Computed properties of TaCu2 (P6/mmm)

This crystal was built from TiCu2 (P6/mmm) by replacing Ti by Ta.

Our DFT code relaxed the cell in r2SCAN, with our DFT code's soft PAW datasets, plane waves to 500 eV, Gaussian smearing of 0.1 eV. A copy was also relaxed with the hybrid HSE06 (our DFT code).

Computing times, on virtual CPUs of a shared AMD EPYC server
Method | k-points | One run
r2SCAN (our DFT code) | 10×10×14 | 24 s on 1 CPU
rSCAN (GPAW) | 10×10×14 | not given
HSE06 (our DFT code) | 8×8×11 | 31 s on 2 CPUs
One run is the wall time to compute the 3-atom cell from scratch, at fixed geometry with those k-points, plus any analysis of its bands, orbitals and charges, which differs between methods.

The plasma energy is the unscreened one, from the bands' slopes on the Fermi surface, which was sampled on a fine grid of its own, and not on the k-mesh. It is not the plasmon's energy, which is shifted by transitions between bands. Among metals that have been measured, Drude fits to optical data mostly come within 10% of such values for simple and noble metals. They are up to about 40% lower for transition metals and their compounds, and lower still for strongly correlated ones. The mean over directions is a root mean square, and can be far from the value in any one direction: here the values in the basal plane and along c differ by a factor of up to 2.8. Spin-orbit coupling can matter with Ta: in tests on metals with 5d elements, it lowered the plasma energy by 5% typically and 17% at most. The resistivity is only the part that phonons cause in a perfect, ordered crystal, by the Boltzmann equation with harmonic phonons and no thermal expansion. In tests, half of 74 compounds measured 1.1 to 2 times r2SCAN's value, or 1.2 to 2.1 times PBEsol's, in part from their defects. A quarter measured more, carbides often several times as much, and a few about a third less than was computed. Spin-orbit coupling is left out, and can matter with Ta: in tests with Ta, W, Re, Ir and Pt, leaving it out put the resistivity 4 to 36% low. The mean over directions is the inverse of the mean conductivity, and is near a polycrystal's value. HSE06 tends to make a metal's bands too wide and its moments too large, so a GGA is often nearer to measurement.

Hexagonal, P6/mmm (No. 191), with a = 4.237 Å, c = 2.607 Å
Ta 1a (0, 0, 0)
Cu 2d (1/3, 2/3, 1/2)

Property | r2SCAN | HSE06
Formation energy (eV/atom) | 0.033 | 0.084
Volume per atom (Å³) | 13.51 | 13.72
Resistivity from phonons at 300 K (mean over directions), in μΩ cm | 12.3 | n/a
Drude plasma energy (mean over directions), in eV | 4.85 | n/a

It has no band gap in r2SCAN. It has none in HSE06 either.

At 0 K, r2SCAN finds no imaginary vibration in a supercell of 240 atoms. In r2SCAN it is unstable against its elements.